Relaxed structures: RbLiSnF6

Films of RbLiSnF6 with (11-20) faces were cut to different thicknesses. Each has the bulk's composition, and bare surfaces. The in-plane lattice was held at the bulk's, and all atoms relaxed.

RbLiSnF6 (P312), relaxed in r2SCAN:
{"group": "P312", "cell": {"a": 5.341, "c": 6.132}, "sites": [["F", "6l", 0.3824, 0.0098, 0.6815], ["Li", "1d", "1/3", "2/3", 0.5], ["Rb", "1a", 0, 0, 0], ["Sn", "1f", "2/3", "1/3", 0.5]]}

The (11-20) surface of RbLiSnF6 (P312), 8.1 Å film, relaxed in r2SCAN:
27
Lattice="6.1324 0 0 0 9.2499 0 0 0 20.5136" pbc="T T F"
F 4.366 2.881 6.446
F 4.464 6.512 6.491
Rb 0.149 4.377 7.113
F 2.557 9.187 7.12
Li 3.909 1.468 7.22
F 5.116 9.066 7.527
Sn 3.693 7.745 7.72
F 2.172 6.646 8.222
F 3.847 1.646 9.117
F 1.456 2.945 9.142
F 3.893 4.587 9.269
F 4.3 7.473 9.556
Rb 0 0.545 10.257
Sn 3.066 3.075 10.257
Li 3.066 6.062 10.257
F 1.832 7.473 10.958
F 2.239 4.587 11.245
F 2.285 1.646 11.397
F 4.676 2.945 11.371
F 3.96 6.646 12.292
Sn 2.439 7.745 12.794
F 1.016 9.066 12.986
Li 2.223 1.468 13.294
Rb 5.983 4.377 13.401
F 3.576 9.187 13.394
F 1.668 6.512 14.023
F 1.767 2.881 14.067

The (11-20) surface of RbLiSnF6 (P312), 8.1 Å film, relaxed in PBEsol:
27
Lattice="6.0759 0 0 0 9.3302 0 0 0 20.5136" pbc="T T F"
F 4.363 2.865 6.395
F 4.456 6.584 6.463
Rb 0.107 4.395 7.105
F 2.535 9.261 7.105
Li 3.883 1.476 7.202
F 5.1 9.149 7.529
Sn 3.678 7.813 7.705
F 2.156 6.703 8.203
F 3.836 1.686 9.113
F 1.434 2.978 9.12
F 3.875 4.633 9.272
F 4.283 7.535 9.549
Rb 0 0.568 10.257
Sn 3.038 3.114 10.257
Li 3.038 6.117 10.257
F 1.793 7.535 10.964
F 2.201 4.633 11.242
F 2.24 1.686 11.401
F 4.641 2.978 11.393
F 3.92 6.703 12.311
Sn 2.398 7.813 12.809
F 0.976 9.149 12.984
Li 2.193 1.476 13.312
Rb 5.969 4.395 13.408
F 3.541 9.261 13.408
F 1.713 2.865 14.119
F 1.62 6.584 14.05

The (11-20) surface of RbLiSnF6 (P312), 8.1 Å film, relaxed in HSE06:
27
Lattice="6.1453 0 0 0 9.3654 0 0 0 20.5136" pbc="T T F"
F 4.431 2.827 6.365
F 4.489 6.628 6.431
Rb 0.138 4.392 7.018
F 2.589 9.303 7.108
Li 3.943 1.477 7.218
F 5.125 9.158 7.537
Sn 3.703 7.834 7.67
F 2.172 6.741 8.116
F 3.879 1.735 9.119
F 1.485 3.022 9.118
F 3.893 4.658 9.272
F 4.273 7.54 9.509
Rb 0 0.567 10.257
Sn 3.073 3.147 10.257
Li 3.073 6.134 10.257
F 1.872 7.54 11.004
F 2.253 4.658 11.241
F 2.266 1.735 11.394
F 4.66 3.022 11.395
F 3.974 6.741 12.397
Sn 2.442 7.834 12.844
F 1.02 9.158 12.976
Li 2.202 1.477 13.295
F 3.556 9.303 13.405
Rb 6.008 4.392 13.496
F 1.714 2.827 14.149
F 1.656 6.628 14.082

The (11-20) surface of RbLiSnF6 (P312), 10.8 Å film, relaxed in r2SCAN:
36
Lattice="6.1324 0 0 0 9.2499 0 0 0 23.2069" pbc="T T F"
F 3.701 6.523 6.401
F 3.937 2.955 6.615
Rb 5.871 4.429 7.276
F 4.593 9.059 7.31
Li 3.525 1.541 7.414
F 2.034 0.042 7.63
Sn 3.214 7.757 7.763
F 1.744 6.707 8.49
F 1.495 2.882 8.864
F 3.942 1.707 9.293
F 3.863 4.585 9.446
F 4.158 7.375 9.41
Rb 0.071 0.084 10
Sn 2.868 3.076 10.24
Li 2.969 6.085 10.446
F 1.865 4.568 11.09
F 1.934 1.664 11.277
F 2.019 7.585 11.416
F 4.113 2.96 11.791
F 4.199 6.289 11.93
F 4.267 9.193 12.116
Li 3.163 1.46 12.761
Sn 3.264 7.701 12.967
Rb 6.061 4.709 13.207
F 1.974 2.75 13.797
F 2.269 9.21 13.761
F 2.19 6.332 13.914
F 4.637 7.507 14.343
F 4.388 2.082 14.717
Sn 2.918 3.132 15.444
F 4.098 4.667 15.577
Li 2.607 6.166 15.793
F 1.54 4.434 15.897
Rb 0.261 9.054 15.931
F 2.196 7.58 16.592
F 2.431 1.898 16.806

The (11-20) surface of RbLiSnF6 (P312), 10.8 Å film, relaxed in PBEsol:
36
Lattice="6.0759 0 0 0 9.3302 0 0 0 23.2069" pbc="T T F"
F 3.638 6.618 6.267
F 4.01 2.942 6.557
Rb 5.847 4.489 7.182
F 4.556 9.11 7.272
Li 3.539 1.554 7.376
F 2.003 0.108 7.562
Sn 3.114 7.838 7.639
F 1.558 6.823 8.222
F 1.539 3.004 8.772
F 3.922 1.701 9.28
F 3.996 7.396 9.323
F 3.937 4.605 9.484
Rb 0.02 9.318 10.013
Sn 2.863 3.103 10.207
Li 3.07 6.103 10.504
F 1.892 4.616 11.079
F 1.818 1.726 11.215
F 2.012 7.583 11.411
F 4.064 2.918 11.796
F 4.258 6.391 11.992
F 4.184 9.281 12.128
Li 3.006 1.438 12.703
Sn 3.213 7.768 13
Rb 6.055 4.653 13.194
F 2.139 9.27 13.723
F 2.079 2.731 13.884
F 2.153 6.366 13.927
F 4.536 7.669 14.435
F 4.518 2.158 14.985
Sn 2.962 3.173 15.568
F 4.073 4.773 15.645
Li 2.537 6.219 15.831
F 1.52 4.444 15.935
Rb 0.229 9.155 16.025
F 2.065 7.607 16.65
F 2.438 1.953 16.94
